Ca3SnS4 (P4/mmm)

This crystal was modelled from Ca3GeS4 (Pmm2) by replacing Ge by Sn.

We optimised the atoms and lattice with plane-wave HSE06 in our DFT code, keeping the symmetry. For comparison we relaxed it with r2SCAN (our DFT code) and the machine-learned potential PET-OMat-S.

Computing times, on virtual CPUs of a shared AMD EPYC server
Method | k-points | One run
HSE06 (our DFT code) | 7×3×7 | 50 s on 4 CPUs
HSE06 (VASP) | 4×2×4 | not given
r2SCAN (our DFT code) | 7×3×7 | 37 s on 1 CPU
mBJ (VASP) | 7×3×7 | not given
TASK (GPAW) | 7×3×7 | not given
HISS (our DFT code) | 4×2×4 | 66 s on 1 CPU
PET-OMat-S | n/a | under 1 s on 1 CPU
One run is the wall time to compute the 8-atom cell from scratch, at fixed geometry with those k-points, plus any analysis of its bands, orbitals and charges, which differs between methods. Semilocal runs correct the energies, forces and stresses of HSE06 (VASP) for a coarse k-mesh, and a single run's time leaves them out.

The formation energy's elemental references include the S8 molecule.

The crystal is tetragonal (P4/mmm). Its primitive cell in POSCAR format:
Ca3SnS4
1.0
4.0522 0 0
0 11.4981 0
0 0 4.0519
S Ca Sn
4 3 1
Direct
0.5 0 0.4887
0.5 0.5 0.4887
0 0.2469 0.9887
0 0.7531 0.9887
0 0 0.9887
0.5 0.2491 0.4887
0.5 0.7509 0.4887
0 0.5 0.9887

Ca has 6 S at 2.84 to 2.89 Å; Sn has 6 S at 2.87 to 2.91 Å.

Property | Method and value
Band gap (eV) | HSE06 gives 0.74, r2SCAN gives 0.55
Formation energy (eV/atom) | HSE06 gives −1.827, r2SCAN gives −1.954, PET-OMat-S gives −1.714
Volume per atom (Å³) | HSE06 gives 23.60, r2SCAN gives 23.57, PET-OMat-S gives 23.87
Bulk modulus (GPa) | PET-OMat-S gives 55
Harmonic-mean electron mass (m_e) | r2SCAN gives 0.135
Harmonic-mean hole mass (m_e) | r2SCAN gives 0.10

In HSE06 the gap is nearly direct; the valence edge is mainly S p and Sn s; the conduction edge is mainly Sn p and S s. Local-orbital LDA in the program CP2K disagrees on the band gap, giving 0.26 eV. PBEsol in our DFT code disagrees on the band gap, giving 0.26 eV.

At 0 K, PBEsol in our DFT code finds no imaginary vibration at the zone centre, though PET-OMat-S finds a vibration that is very soft or unstable.